Crystal record: AlIn3Ga4Sb8 (Cm)

AlIn3Ga4Sb8 was modelled from InGaSb2 (P3m1; itself made from InP by substitution) by rearranging the Ga and In atoms into a pattern of space group Cm, then replacing 25% of the In by Al in an ordered pattern.

VASP relaxed the cell in PBEsol, with PBE PAW potentials (Al, Ga_d, In_d, Sb), a 450 eV cutoff, Gaussian smearing of 0.02 eV. That geometry also served for the hybrid HSE06 (VASP). A copy was also relaxed with the machine-learned potential MACE-MPA-0.

Computing times, on virtual CPUs of a shared server
Method | k-points | One run
PBEsol (VASP) | 3×3×3 | 5.6 min on 2 CPUs
r2SCAN (VASP) | 3×3×3 | 5.4 min on 4 CPUs
HSE06 (VASP) | 2×2×2 | 9.4 min on 8 CPUs
MACE-MPA-0 | n/a | under 1 s on 1 CPU
One run is the wall time to compute the 16-atom cell from scratch, at fixed geometry with those k-points, plus any analysis of its bands, orbitals and charges, which differs between methods.

Monoclinic, Cm (No. 8), with a = 14.588 Å, b = 8.844 Å, c = 10.581 Å, β = 133.6°
Ga 4b (0.0843, 0.249, 0.1635), 2a (0.3406, 0, 0.6677), 2a (0.7537, 0, 0.0026)
Al 2a (0.8318, 0, 0.6678)
In 2a (0.2554, 0, 0.0012), 4b (0.0044, 0.248, 1/2)
Sb 2a (0.4460, 0, 0.9984), 4b (0.1962, 0.247, 0.4977), 2a (0.9383, 0, 0.0021), 4b (0.2658, 0.258, 0.1610), 2a (0.5287, 0, 0.6792), 2a (0.0153, 0, 0.6698)

Al has 4 Sb at 2.66 to 2.71 Å; In has 4 Sb at 2.76 to 2.82 Å; Ga has 4 Sb at 2.65 to 2.70 Å.

Band gap (eV): PBEsol gives 0.00, HSE06 gives 0.48
Formation energy (eV/atom): PBEsol gives −0.069, MACE-MPA-0 gives −0.139
Volume per atom (Å³): PBEsol gives 30.91, MACE-MPA-0 gives 32.09
Bulk modulus (GPa): MACE-MPA-0 gives 45

It has no band gap in PBEsol.

At 0 K, MACE-MPA-0 finds no imaginary vibration at the zone centre. Its PBEsol energy of mixing from InGaSb2 and AlGaSb2 in the Cm structure is +4 meV/atom.